Relaxed structures: Ga2Al2GeO8

Hydrostatic pressure was applied to Ga2Al2GeO8. The atoms and the lattice relaxed at each pressure.

Ga2Al2GeO8 (C2/m), at 1.5 GPa, relaxed in PBEsol (VASP):
{"group": "C2/m", "cell": {"a": 11.864, "b": 2.949, "c": 9.282, "beta": 124.99}, "sites": [["Al", "4i", 0.2437, 0, 0.6355], ["Ga", "4i", 0.0401, 0.5, 0.7175], ["Ge", "2a", 0, 0, 0], ["O", "4i", 0.069, 0.5, 0.9351], ["O", "4i", 0.1162, 0, 0.6916], ["O", "4i", 0.1483, 0.5, 0.4644], ["O", "4i", 0.1588, 0, 0.2243]]}

Ga2Al2GeO8 (C2/m), at 3 GPa, relaxed in PBEsol (VASP):
{"group": "C2/m", "cell": {"a": 11.799, "b": 2.943, "c": 9.27, "beta": 125.03}, "sites": [["Al", "4i", 0.2435, 0, 0.6349], ["Ga", "4i", 0.041, 0.5, 0.719], ["Ge", "2a", 0, 0, 0], ["O", "4i", 0.071, 0.5, 0.9371], ["O", "4i", 0.1171, 0, 0.6926], ["O", "4i", 0.1479, 0.5, 0.4644], ["O", "4i", 0.1579, 0, 0.2251]]}

Ga2Al2GeO8 (C2/m), at 6 GPa, relaxed in PBEsol (VASP):
{"group": "C2/m", "cell": {"a": 11.658, "b": 2.933, "c": 9.251, "beta": 125.1}, "sites": [["Al", "4i", 0.2432, 0, 0.6335], ["Ga", "4i", 0.043, 0.5, 0.7226], ["Ge", "2a", 0, 0, 0], ["O", "4i", 0.0753, 0.5, 0.9417], ["O", "4i", 0.119, 0, 0.6951], ["O", "4i", 0.1468, 0.5, 0.4644], ["O", "4i", 0.1557, 0, 0.227]]}
